Relaxed structures: SrCO3

In SrCO3, one Sr atom in 8 was replaced by Mg or Cd. All runs used one cell of 40 atoms, in which the atoms and the lattice relaxed.

Mg substituting for Sr in SrCO3 (R-3c), 1 in 8, relaxed in r2SCAN (VASP):
{"group": "R-3", "cell": {"a": 10.197, "c": 18.075}, "sites": [["C", "6c", 0, 0, 0.2347], ["C", "18f", 0.0185, 0.5075, 0.7443], ["Mg", "3a", 0, 0, 0], ["O", "18f", 0.0092, 0.6286, 0.7451], ["O", "18f", 0.0327, 0.187, 0.0687], ["O", "18f", 0.0421, 0.8999, 0.2343], ["O", "18f", 0.0443, 0.8159, 0.5796], ["Sr", "3b", 0, 0, 0.5], ["Sr", "9d", 0, 0.5, 0.5], ["Sr", "9e", 0, 0.5, 0]]}

Mg substituting for Sr in SrCO3 (R-3c), 1 in 8, relaxed in PBEsol (VASP):
{"group": "R-3", "cell": {"a": 10.194, "c": 17.953}, "sites": [["C", "6c", 0, 0, 0.2367], ["C", "18f", 0.0172, 0.5074, 0.7446], ["Mg", "3a", 0, 0, 0], ["O", "18f", 0.0086, 0.6294, 0.7455], ["O", "18f", 0.0333, 0.1878, 0.0695], ["O", "18f", 0.0361, 0.8951, 0.2363], ["O", "18f", 0.0441, 0.8176, 0.5799], ["Sr", "3b", 0, 0, 0.5], ["Sr", "9d", 0, 0.5, 0.5], ["Sr", "9e", 0, 0.5, 0]]}

Cd substituting for Sr in SrCO3 (R-3c), 1 in 8, relaxed in r2SCAN (VASP):
{"group": "R-3", "cell": {"a": 10.315, "c": 18.21}, "sites": [["C", "6c", 0, 0, 0.2383], ["C", "18f", 0.0084, 0.5034, 0.7453], ["Cd", "3a", 0, 0, 0], ["O", "18f", 0.009, 0.6283, 0.7466], ["O", "18f", 0.0318, 0.8938, 0.2379], ["O", "18f", 0.0346, 0.202, 0.0738], ["O", "18f", 0.0455, 0.8305, 0.5837], ["Sr", "3b", 0, 0, 0.5], ["Sr", "9d", 0, 0.5, 0.5], ["Sr", "9e", 0, 0.5, 0]]}

Cd substituting for Sr in SrCO3 (R-3c), 1 in 8, relaxed in PBEsol (VASP):
{"group": "R-3", "cell": {"a": 10.313, "c": 18.054}, "sites": [["C", "6c", 0, 0, 0.2417], ["C", "18f", 0.008, 0.5037, 0.746], ["Cd", "3a", 0, 0, 0], ["O", "18f", 0.0073, 0.6284, 0.7471], ["O", "18f", 0.0224, 0.8872, 0.2414], ["O", "18f", 0.0355, 0.201, 0.0749], ["O", "18f", 0.0447, 0.8294, 0.583], ["Sr", "3b", 0, 0, 0.5], ["Sr", "9d", 0, 0.5, 0.5], ["Sr", "9e", 0, 0.5, 0]]}
